Relaxed structures: HfWCN

In HfWCN, one Hf atom in 9 was replaced by Zr or Nb. All runs used one cell of 36 atoms, in which the atoms and the lattice relaxed.

Zr substituting for Hf in HfWCN (P3m1), 1 in 9, relaxed in r2SCAN (VASP):
{"group": "R3m", "cell": {"a": 8.968, "c": 17.367}, "sites": [["C", "9b", 0.1096, 0.5548, 0.7153], ["C", "9b", 0.1111, 0.2221, 0.7158], ["C", "9b", 0.1111, 0.5555, 0.0492], ["Hf", "3a", 0, 0, 0.4721], ["Hf", "3a", 0, 0, 0.8055], ["Hf", "18c", 0.0004, 0.3334, 0.4721], ["N", "9b", 0.109, 0.5545, 0.8948], ["N", "9b", 0.1109, 0.5555, 0.5607], ["N", "9b", 0.111, 0.2221, 0.5608], ["W", "3a", 0, 0, 0.3069], ["W", "3a", 0, 0, 0.6402], ["W", "3a", 0, 0, 0.9733], ["W", "18c", 0.0003, 0.3335, 0.3068], ["Zr", "3a", 0, 0, 0.1388]]}

Zr substituting for Hf in HfWCN (P3m1), 1 in 9, relaxed in PBE (Quantum ESPRESSO):
{"group": "R3m", "cell": {"a": 9.003, "c": 17.448}, "sites": [["C", "9b", 0.1101, 0.555, 0.7151], ["C", "9b", 0.111, 0.2221, 0.7155], ["C", "9b", 0.1111, 0.5555, 0.0489], ["Hf", "3a", 0, 0, 0.472], ["Hf", "3a", 0, 0, 0.8054], ["Hf", "18c", 0.0002, 0.3334, 0.472], ["N", "9b", 0.1095, 0.5548, 0.8951], ["N", "9b", 0.111, 0.5555, 0.5613], ["N", "9b", 0.111, 0.2221, 0.5613], ["W", "3a", 0, 0, 0.3067], ["W", "3a", 0, 0, 0.64], ["W", "3a", 0, 0, 0.9733], ["W", "18c", 0.0002, 0.3335, 0.3066], ["Zr", "3a", 0, 0, 0.1388]]}

Nb substituting for Hf in HfWCN (P3m1), 1 in 9, relaxed in r2SCAN (VASP):
{"group": "R3m", "cell": {"a": 8.944, "c": 17.349}, "sites": [["C", "9b", 0.1107, 0.2214, 0.7156], ["C", "9b", 0.1107, 0.2215, 0.0498], ["C", "9b", 0.111, 0.222, 0.3824], ["Hf", "3a", 0, 0, 0.4717], ["Hf", "3a", 0, 0, 0.8054], ["Hf", "18c", 0.003, 0.3356, 0.8056], ["N", "9b", 0.1106, 0.2212, 0.8946], ["N", "9b", 0.111, 0.5555, 0.2272], ["N", "9b", 0.111, 0.222, 0.2271], ["Nb", "3a", 0, 0, 0.1384], ["W", "3a", 0, 0, 0.3062], ["W", "3a", 0, 0, 0.6399], ["W", "3a", 0, 0, 0.974], ["W", "18c", 0.0004, 0.3334, 0.6401]]}

Nb substituting for Hf in HfWCN (P3m1), 1 in 9, relaxed in PBE (Quantum ESPRESSO):
{"group": "R3m", "cell": {"a": 8.978, "c": 17.429}, "sites": [["C", "9b", 0.1104, 0.2208, 0.0497], ["C", "9b", 0.1108, 0.2215, 0.7153], ["C", "9b", 0.111, 0.222, 0.3821], ["Hf", "3a", 0, 0, 0.4716], ["Hf", "3a", 0, 0, 0.8053], ["Hf", "18c", 0.0027, 0.3354, 0.8055], ["N", "9b", 0.1106, 0.2212, 0.8951], ["N", "9b", 0.1107, 0.2214, 0.2273], ["N", "9b", 0.1109, 0.5555, 0.2278], ["Nb", "3a", 0, 0, 0.1384], ["W", "3a", 0, 0, 0.306], ["W", "3a", 0, 0, 0.6398], ["W", "3a", 0, 0, 0.974], ["W", "18c", 0.0004, 0.3334, 0.64]]}
